Crystal record: AuNiPdGe (P3m1)

AuNiPdGe was modelled from AgCuPdSn (P3m1; itself made from Ag3Sn by substitution) by replacing Cu by Ni, then replacing Ag by Au, then replacing Sn by Ge.

We optimised the atoms and lattice with plane-wave PBEsol in VASP, keeping the symmetry. We then ran LAK (VASP) on the result.

Computing times, on virtual CPUs of a shared server
Method | k-points | One run
PBEsol (VASP) | 13×13×4 | 49 s on 1 CPU
LAK (VASP) | 13×13×4 | 4.9 min on 1 CPU
One run is the wall time to compute the 4-atom cell from scratch, at fixed geometry with those k-points, plus any analysis of its bands, orbitals and charges, which differs between methods.

A machine-learned potential finds that this structure, once disturbed, distorts and gains at least 17 meV per atom. The density of states is a broadened average over interpolated bands, and can be 20% or more from the value at the Fermi level itself. In a related crystal, the mean Fermi velocity still moved on a denser k-mesh. The properties listed below are for a state with no moment on Ni. The Fermi velocity is from interpolated bands, which at times puts it 10 to 20% too low.

data_AuNiPdGe
_symmetry_space_group_name_H-M 'P3m1'
_symmetry_Int_Tables_number 156
_cell_length_a 2.876
_cell_length_b 2.876
_cell_length_c 8.191
_cell_angle_alpha 90
_cell_angle_beta 90
_cell_angle_gamma 120
loop_
_atom_site_label
_atom_site_fract_x
_atom_site_fract_y
_atom_site_fract_z
Ni1 0 0 0.2331
Pd1 0.3333 0.6667 0.478
Au1 0 0 0.7573
Ge1 0.3333 0.6667 0.0316

Property | PBEsol | LAK
Formation energy (eV/atom) | 0.018 | n/a
Volume per atom (Å³) | 14.67 | n/a
Density of states at E_F (states/eV per atom) | 0.62 | 0.51
Mean Fermi velocity (10⁵ m/s) | 3.6 | 4.2

It has no band gap in PBEsol, and the states at the Fermi level are mainly Ni d and Pd d. The machine-learned potential MACE-MPA-0 has no result, as its cell changes shape by over a third as it relaxes.